Relaxed structures: Mg2Mn3AlSe8

Biaxial strain was applied to Mg2Mn3AlSe8 in the (11-20) plane. Positive strain is tensile. Indices refer to the conventional cell of the ordered crystal (R-3m). On the cubic axes of the simpler crystal in which Al and Mn aren't told apart, (11-20) is of the type {110}. The atoms and the rest of the lattice relaxed, so that the only stress is the imposed one.

Mg2Mn3AlSe8 (R-3m), -1% biaxial strain in the (11-20) plane, spin-polarized, relaxed in PBEsol (VASP):
{"group": "C2/m", "cell": {"a": 12.968, "b": 7.639, "c": 7.496, "beta": 125.22}, "sites": [["Al", "2d", 0, 0.5, 0.5], ["Mg", "4i", 0.1224, 0, 0.3729], ["Mn", "2b", 0, 0.5, 0], ["Mn", "4e", 0.25, 0.25, 0], ["Se", "4i", 0.2393, 0.5, 0.7646], ["Se", "4i", 0.2394, 0.5, 0.2157], ["Se", "8j", 0.0115, 0.2756, 0.7617]]}

Mg2Mn3AlSe8 (R-3m), +1% biaxial strain in the (11-20) plane, spin-polarized, relaxed in PBEsol (VASP):
{"group": "C2/m", "cell": {"a": 13.23, "b": 7.489, "c": 7.647, "beta": 125.22}, "sites": [["Al", "2d", 0, 0.5, 0.5], ["Mg", "4i", 0.1277, 0, 0.3781], ["Mn", "2b", 0, 0.5, 0], ["Mn", "4e", 0.25, 0.25, 0], ["Se", "4i", 0.2365, 0.5, 0.7608], ["Se", "4i", 0.2371, 0.5, 0.2139], ["Se", "8j", 0.0131, 0.2734, 0.7633]]}

Mg2Mn3AlSe8 (R-3m), +2% biaxial strain in the (11-20) plane, spin-polarized, relaxed in PBEsol (VASP):
{"group": "C2/m", "cell": {"a": 13.361, "b": 7.419, "c": 7.723, "beta": 125.22}, "sites": [["Al", "2d", 0, 0.5, 0.5], ["Mg", "4i", 0.13, 0, 0.3803], ["Mn", "2b", 0, 0.5, 0], ["Mn", "4e", 0.25, 0.25, 0], ["Se", "4i", 0.2352, 0.5, 0.7592], ["Se", "4i", 0.2359, 0.5, 0.213], ["Se", "8j", 0.0137, 0.2724, 0.7638]]}

Mg2Mn3AlSe8 (R-3m), +2% biaxial strain in the (11-20) plane, other dimensions held, spin-polarized, relaxed in PBEsol (VASP):
{"group": "C2/m", "cell": {"a": 13.361, "b": 7.563, "c": 7.723, "beta": 125.22}, "sites": [["Al", "2d", 0, 0.5, 0.5], ["Mg", "4i", 0.1277, 0, 0.3784], ["Mn", "2b", 0, 0.5, 0], ["Mn", "4e", 0.25, 0.25, 0], ["Se", "4i", 0.236, 0.5, 0.7608], ["Se", "4i", 0.2367, 0.5, 0.2125], ["Se", "8j", 0.0132, 0.2743, 0.7631]]}
